Computed properties of LaAg2CdIn (P4/mmm)

This crystal was derived from LaAg2Al2 (I4/mmm) by making a 2 + 2 superlattice of Al and In (001) planes (on the ordered crystal's own axes), then replacing Al by Cd.

How was it computed?
The geometry is from r2SCAN (VASP, 450 eV cutoff) under symmetry constraints. Single-point runs followed with revTPSS (VASP). Values from PBEsol (GPAW) and the machine-learned potential MACE-MPA-0 follow a separate relaxation.

Computing times, on virtual CPUs of a shared Intel Xeon server
Method | k-points | One run
r2SCAN (VASP) | 7×7×3 | not given
PBEsol (GPAW) | 7×7×3 | 2.5 min on 4 CPUs
revTPSS (VASP) | 7×7×3 | not given
MACE-MPA-0 | n/a | under 1 s on 1 CPU
One run is the wall time to compute the 10-atom cell from scratch, at fixed geometry with those k-points, plus any analysis of its bands, orbitals and charges, which differs between methods.

A machine-learned potential finds that this structure, once disturbed, distorts and gains at least 38 meV per atom. The density of states is a broadened average over interpolated bands, and can be 20% or more from the value at the Fermi level itself.

Where are the atoms?
The crystal is tetragonal, P4/mmm (No. 123), with a = 4.735 Å, c = 10.970 Å. Its sites are In 2g (0, 0, 0.3751); Cd 2h (1/2, 1/2, 0.1230); Ag 4i (0, 1/2, 0.2497); La 1a (0, 0, 0), 1d (1/2, 1/2, 1/2).

What does the calculation predict?
Property | Method and value
Formation energy (eV/atom) | r2SCAN gives −0.283, PBEsol gives −0.241, MACE-MPA-0 gives −0.228
Volume per atom (Å³) | r2SCAN gives 24.60, PBEsol gives 23.63, MACE-MPA-0 gives 25.18
Density of states within 0.4 eV of E_F (states/eV per atom) | r2SCAN gives 0.65, PBEsol gives 0.69, revTPSS gives 0.71

It has no band gap in r2SCAN.

What is known of its stability?
At 0 K, MACE-MPA-0 finds almost no stiffness against one strain.